Relaxed structures: CaSi

In CaSi, every Ca atom was replaced by Sr, Y or Ba. Each began in the structure of CaSi, and the atoms and the lattice relaxed within its symmetry.

CaSi (Cmcm), relaxed in PBEsol (VASP):
{"group": "Cmcm", "cell": {"a": 4.481, "b": 10.654, "c": 3.866}, "sites": [["Ca", "4c", 0, 0.1394, 0.75], ["Si", "4c", 0, 0.4308, 0.75]]}

SrSi (Cmcm), relaxed in PBEsol (VASP):
{"group": "Cmcm", "cell": {"a": 4.753, "b": 11.262, "c": 4.006}, "sites": [["Si", "4c", 0, 0.436, 0.75], ["Sr", "4c", 0, 0.1398, 0.75]]}

BaSi (Cmcm), relaxed in PBEsol (VASP):
{"group": "Cmcm", "cell": {"a": 4.939, "b": 11.938, "c": 4.075}, "sites": [["Ba", "4c", 0, 0.1415, 0.75], ["Si", "4c", 0, 0.4421, 0.75]]}

SrSi (Cmcm), held on the lattice of CaSi, relaxed in PBEsol (VASP):
{"group": "Cmcm", "cell": {"a": 4.481, "b": 10.654, "c": 3.867}, "sites": [["Si", "4c", 0, 0.4349, 0.75], ["Sr", "4c", 0, 0.1436, 0.75]]}
